Relaxed structures: GeSi3O8

In GeSi3O8, one O atom in 16 (site 1 of 3) was replaced by N, F or P. All runs used one cell of 24 atoms, in which the atoms and the lattice relaxed.

N substituting for O (site 1 of 3) in GeSi3O8 (Cmmm), 1 in 16, spin-polarized, relaxed in PBEsol (Quantum ESPRESSO):
{"group": "Imm2", "cell": {"a": 5.996, "b": 10.991, "c": 6.047}, "sites": [["Ge", "2a", 0, 0, 0.9989], ["Ge", "2b", 0, 0.5, 0.0001], ["N", "2b", 0, 0.5, 0.6884], ["O", "2a", 0, 0, 0.3144], ["O", "2a", 0, 0, 0.6853], ["O", "2b", 0, 0.5, 0.3107], ["O", "4d", 0, 0.2486, 0.6942], ["O", "4d", 0, 0.2495, 0.3059], ["O", "8e", 0.1982, 0.1305, 0.9998], ["O", "8e", 0.1993, 0.368, 0.0016], ["Si", "4d", 0, 0.127, 0.5007], ["Si", "4d", 0, 0.2504, 0.9995], ["Si", "4d", 0, 0.3715, 0.4982]]}

F substituting for O (site 1 of 3) in GeSi3O8 (Cmmm), 1 in 16, relaxed in PBEsol (Quantum ESPRESSO):
{"group": "Imm2", "cell": {"a": 5.955, "b": 11.133, "c": 6.178}, "sites": [["F", "2b", 0, 0.5, 0.6854], ["Ge", "2a", 0, 0, 0.9987], ["Ge", "2b", 0, 0.5, 0.0304], ["O", "2a", 0, 0, 0.3145], ["O", "2a", 0, 0, 0.6823], ["O", "2b", 0, 0.5, 0.3363], ["O", "4d", 0, 0.2492, 0.3024], ["O", "4d", 0, 0.2518, 0.692], ["O", "8e", 0.1991, 0.1303, 0.999], ["O", "8e", 0.2036, 0.3621, 0.0006], ["Si", "4d", 0, 0.1267, 0.4981], ["Si", "4d", 0, 0.2504, 0.9944], ["Si", "4d", 0, 0.3644, 0.49]]}

P substituting for O (site 1 of 3) in GeSi3O8 (Cmmm), 1 in 16, spin-polarized, relaxed in PBEsol (Quantum ESPRESSO) (doubtful):
{"group": "Imm2", "cell": {"a": 6.021, "b": 11.186, "c": 6.393}, "sites": [["Ge", "2a", 0, 0, 0.9962], ["Ge", "2b", 0, 0.5, 0.0455], ["O", "2a", 0, 0, 0.3159], ["O", "2a", 0, 0, 0.6771], ["O", "2b", 0, 0.5, 0.3223], ["O", "4d", 0, 0.2425, 0.3169], ["O", "4d", 0, 0.2455, 0.6908], ["O", "8e", 0.1931, 0.1329, 0.9873], ["O", "8e", 0.1978, 0.3637, 0.0131], ["P", "2b", 0, 0.5, 0.7091], ["Si", "4d", 0, 0.1249, 0.5004], ["Si", "4d", 0, 0.2507, 0.9695], ["Si", "4d", 0, 0.358, 0.4884]]}
